Relaxed structures: HfN

Films of HfN with (10-10) faces were cut to different thicknesses. Each has the bulk's composition, and bare surfaces. The in-plane lattice was held at the bulk's, and all atoms relaxed.

The (10-10) surface of HfN (P63/mmc), 5.4 Å film, relaxed in r2SCAN:
8
Lattice="3.1442 0 0 0 5.4256 0 0 0 17.5131" pbc="T T F"
Hf 0 1.356 6.758
N 1.572 0.011 7.352
N 1.572 2.702 7.352
Hf 0 4.069 8.169
Hf 1.572 1.356 9.344
N 0 2.723 10.161
N 0 5.415 10.161
Hf 1.572 4.069 10.755

The (10-10) surface of HfN (P63/mmc), 8.1 Å film, relaxed in r2SCAN:
12
Lattice="3.1442 0 0 0 5.4256 0 0 0 20.221" pbc="T T F"
Hf 0 1.356 6.705
N 1.572 0.001 7.358
N 1.572 2.712 7.358
Hf 0 4.069 8.194
Hf 1.572 1.356 9.237
N 0 0 10.11
N 0 2.713 10.11
Hf 1.572 4.069 10.984
Hf 0 1.356 12.027
N 1.572 2.713 12.863
N 1.572 5.425 12.863
Hf 0 4.069 13.516

The (10-10) surface of HfN (P63/mmc), 10.8 Å film, relaxed in r2SCAN:
16
Lattice="3.1442 0 0 0 5.4256 0 0 0 22.9288" pbc="T T F"
Hf 0 1.356 6.693
N 1.572 0.001 7.349
N 1.572 2.712 7.349
Hf 0 4.069 8.185
Hf 1.572 1.356 9.221
N 0 2.724 10.104
N 0 5.415 10.104
Hf 1.572 4.069 10.988
Hf 0 1.356 11.941
N 1.572 0.011 12.825
N 1.572 2.702 12.825
Hf 0 4.069 13.708
Hf 1.572 1.356 14.744
N 0 2.714 15.58
N 0 5.425 15.58
Hf 1.572 4.069 16.236

The (10-10) surface of HfN (P63/mmc), 13.5 Å film, relaxed in r2SCAN:
20
Lattice="3.1442 0 0 0 5.4256 0 0 0 25.6367" pbc="T T F"
Hf 0 1.356 6.685
N 1.572 0.001 7.341
N 1.572 2.712 7.341
Hf 0 4.069 8.177
Hf 1.572 1.356 9.217
N 0 2.727 10.089
N 0 5.411 10.089
Hf 1.572 4.069 10.991
Hf 0 1.356 11.917
N 1.572 0 12.818
N 1.572 2.713 12.818
Hf 0 4.069 13.72
Hf 1.572 1.356 14.645
N 0 0.014 15.548
N 0 2.698 15.548
Hf 1.572 4.069 16.42
Hf 0 1.356 17.459
N 1.572 2.714 18.295
N 1.572 5.424 18.295
Hf 0 4.069 18.952

The (10-10) surface of HfN (P63/mmc), 13.5 Å film, relaxed in PBEsol:
20
Lattice="3.1276 0 0 0 5.3906 0 0 0 25.6367" pbc="T T F"
Hf 0 1.348 6.711
N 1.564 0 7.369
N 1.564 2.696 7.369
Hf 0 4.043 8.206
Hf 1.564 1.348 9.236
N 0 2.708 10.105
N 0 5.378 10.105
Hf 1.564 4.043 11
Hf 0 1.348 11.921
N 1.564 0 12.818
N 1.564 2.695 12.818
Hf 0 4.043 13.715
Hf 1.564 1.348 14.637
N 0 0.013 15.531
N 0 2.682 15.531
Hf 1.564 4.043 16.4
Hf 0 1.348 17.43
N 1.564 0 18.268
N 1.564 2.695 18.268
Hf 0 4.043 18.926
